Relaxed structures: Sc2InAl2N5

In Sc2InAl2N5, one Sc atom in 10 (site 2 of 2) was replaced by Ti, Y or Zr. All runs used one cell of 50 atoms, in which the atoms and the lattice relaxed.

Sc2InAl2N5 (I4mm), relaxed in r2SCAN (VASP):
{"group": "I4mm", "cell": {"a": 3.121, "c": 21.803}, "sites": [["Al", "2a", 0, 0, 0.4029], ["Al", "2a", 0, 0, 0.5964], ["In", "2a", 0, 0, 0.1981], ["N", "2a", 0, 0, 0.0967], ["N", "2a", 0, 0, 0.3088], ["N", "2a", 0, 0, 0.4985], ["N", "2a", 0, 0, 0.6924], ["N", "2a", 0, 0, 0.9015], ["Sc", "2a", 0, 0, 0.8051], ["Sc", "2a", 0, 0, 0.9995]]}

Ti substituting for Sc (site 2 of 2) in Sc2InAl2N5 (I4mm), 1 in 10, spin-polarized, relaxed in r2SCAN (VASP) (doubtful: the cells may differ in a second way, such as a distortion that only some of them made, so their differences needn't come from the stated change):
{"group": "I4", "cell": {"a": 7.002, "c": 21.818}, "sites": [["Al", "2a", 0, 0, 0.1953], ["Al", "2a", 0, 0, 0.9973], ["Al", "8c", 0.0909, 0.7183, 0.6979], ["Al", "8c", 0.1361, 0.6882, 0.503], ["In", "2a", 0, 0, 0.802], ["In", "8c", 0.0992, 0.7025, 0.2975], ["N", "2a", 0, 0, 0.1075], ["N", "2a", 0, 0, 0.2851], ["N", "2a", 0, 0, 0.5001], ["N", "2a", 0, 0, 0.6964], ["N", "2a", 0, 0, 0.9043], ["N", "8c", 0.089, 0.7208, 0.001], ["N", "8c", 0.0993, 0.6985, 0.7943], ["N", "8c", 0.0993, 0.7083, 0.4106], ["N", "8c", 0.101, 0.7005, 0.5945], ["N", "8c", 0.1285, 0.6898, 0.1969], ["Sc", "2a", 0, 0, 0.5956], ["Sc", "8c", 0.099, 0.6995, 0.1006], ["Sc", "8c", 0.1026, 0.6966, 0.9035], ["Ti", "2a", 0, 0, 0.4171]]}

Ti substituting for Sc (site 2 of 2) in Sc2InAl2N5 (I4mm), 1 in 10, spin-polarized, relaxed in PBEsol (VASP):
{"group": "I4", "cell": {"a": 6.931, "c": 21.756}, "sites": [["Al", "2a", 0, 0, 0.0014], ["Al", "2a", 0, 0, 0.1954], ["Al", "8c", 0.0967, 0.7, 0.6967], ["Al", "8c", 0.1059, 0.6894, 0.503], ["In", "2a", 0, 0, 0.7994], ["In", "8c", 0.0995, 0.7026, 0.2987], ["N", "2a", 0, 0, 0.0999], ["N", "2a", 0, 0, 0.2888], ["N", "2a", 0, 0, 0.5003], ["N", "2a", 0, 0, 0.6966], ["N", "2a", 0, 0, 0.9079], ["N", "8c", 0.095, 0.7009, 0.001], ["N", "8c", 0.0981, 0.7091, 0.4092], ["N", "8c", 0.0992, 0.6994, 0.7935], ["N", "8c", 0.1002, 0.7005, 0.5971], ["N", "8c", 0.1027, 0.6957, 0.1966], ["Sc", "2a", 0, 0, 0.5995], ["Sc", "8c", 0.1009, 0.7003, 0.0996], ["Sc", "8c", 0.1028, 0.6987, 0.9037], ["Ti", "2a", 0, 0, 0.4149]]}

Y substituting for Sc (site 2 of 2) in Sc2InAl2N5 (I4mm), 1 in 10, relaxed in r2SCAN (VASP) (doubtful: the cells may differ in a second way, such as a distortion that only some of them made, so their differences needn't come from the stated change):
{"group": "I4", "cell": {"a": 7.078, "c": 21.799}, "sites": [["Al", "2a", 0, 0, 0.8011], ["Al", "2a", 0, 0, 0.9954], ["Al", "8c", 0.0894, 0.7248, 0.4965], ["Al", "8c", 0.1348, 0.6965, 0.3036], ["In", "2a", 0, 0, 0.6018], ["In", "8c", 0.1003, 0.6973, 0.0957], ["N", "2a", 0, 0, 0.0858], ["N", "2a", 0, 0, 0.3023], ["N", "2a", 0, 0, 0.4968], ["N", "2a", 0, 0, 0.7045], ["N", "2a", 0, 0, 0.9076], ["N", "8c", 0.0905, 0.7242, 0.8023], ["N", "8c", 0.1006, 0.6994, 0.3965], ["N", "8c", 0.1009, 0.6987, 0.5938], ["N", "8c", 0.1038, 0.6915, 0.211], ["N", "8c", 0.1356, 0.6911, 0.9966], ["Sc", "2a", 0, 0, 0.394], ["Sc", "8c", 0.0961, 0.6999, 0.7051], ["Sc", "8c", 0.0975, 0.6987, 0.9009], ["Y", "2a", 0, 0, 0.2025]]}

Y substituting for Sc (site 2 of 2) in Sc2InAl2N5 (I4mm), 1 in 10, relaxed in PBEsol (VASP):
{"group": "I4", "cell": {"a": 6.989, "c": 21.823}, "sites": [["Al", "2a", 0, 0, 0.0037], ["Al", "2a", 0, 0, 0.1953], ["Al", "8c", 0.0991, 0.7008, 0.6958], ["Al", "8c", 0.1032, 0.7025, 0.5036], ["In", "2a", 0, 0, 0.7985], ["In", "8c", 0.1007, 0.6974, 0.297], ["N", "2a", 0, 0, 0.0999], ["N", "2a", 0, 0, 0.2889], ["N", "2a", 0, 0, 0.5034], ["N", "2a", 0, 0, 0.697], ["N", "2a", 0, 0, 0.9086], ["N", "8c", 0.1001, 0.6997, 0.5988], ["N", "8c", 0.1016, 0.7001, 0.7924], ["N", "8c", 0.1018, 0.6975, 0.1963], ["N", "8c", 0.1025, 0.6913, 0.4096], ["N", "8c", 0.1032, 0.7036, 0.0022], ["Sc", "2a", 0, 0, 0.5999], ["Sc", "8c", 0.0976, 0.7015, 0.9059], ["Sc", "8c", 0.0998, 0.6996, 0.0996], ["Y", "2a", 0, 0, 0.4]]}

Zr substituting for Sc (site 2 of 2) in Sc2InAl2N5 (I4mm), 1 in 10, spin-polarized, relaxed in r2SCAN (VASP):
{"group": "I4", "cell": {"a": 7.002, "c": 21.774}, "sites": [["Al", "2a", 0, 0, 0.0031], ["Al", "2a", 0, 0, 0.1956], ["Al", "8c", 0.0951, 0.6909, 0.5034], ["Al", "8c", 0.1136, 0.7027, 0.6958], ["In", "2a", 0, 0, 0.7978], ["In", "8c", 0.1, 0.6982, 0.2976], ["N", "2a", 0, 0, 0.0959], ["N", "2a", 0, 0, 0.2975], ["N", "2a", 0, 0, 0.5018], ["N", "2a", 0, 0, 0.6968], ["N", "2a", 0, 0, 0.9095], ["N", "8c", 0.0943, 0.6941, 0.0017], ["N", "8c", 0.0977, 0.7108, 0.1968], ["N", "8c", 0.1004, 0.6999, 0.7914], ["N", "8c", 0.1004, 0.7, 0.5994], ["N", "8c", 0.1008, 0.6999, 0.4089], ["Sc", "2a", 0, 0, 0.5998], ["Sc", "8c", 0.0985, 0.7011, 0.9049], ["Sc", "8c", 0.0999, 0.7003, 0.0995], ["Zr", "2a", 0, 0, 0.405]]}

Zr substituting for Sc (site 2 of 2) in Sc2InAl2N5 (I4mm), 1 in 10, spin-polarized, relaxed in PBEsol (VASP):
{"group": "I4", "cell": {"a": 6.967, "c": 21.74}, "sites": [["Al", "2a", 0, 0, 0.0028], ["Al", "2a", 0, 0, 0.1953], ["Al", "8c", 0.1012, 0.6936, 0.5034], ["Al", "8c", 0.1037, 0.7011, 0.6958], ["In", "2a", 0, 0, 0.7986], ["In", "8c", 0.1004, 0.6984, 0.2979], ["N", "2a", 0, 0, 0.0981], ["N", "2a", 0, 0, 0.296], ["N", "2a", 0, 0, 0.5015], ["N", "2a", 0, 0, 0.6968], ["N", "2a", 0, 0, 0.9087], ["N", "8c", 0.0973, 0.6986, 0.0016], ["N", "8c", 0.0993, 0.7036, 0.1968], ["N", "8c", 0.1001, 0.7, 0.5988], ["N", "8c", 0.1007, 0.6999, 0.7921], ["N", "8c", 0.1007, 0.6998, 0.409], ["Sc", "2a", 0, 0, 0.5995], ["Sc", "8c", 0.0984, 0.701, 0.9046], ["Sc", "8c", 0.1003, 0.7002, 0.0995], ["Zr", "2a", 0, 0, 0.4048]]}
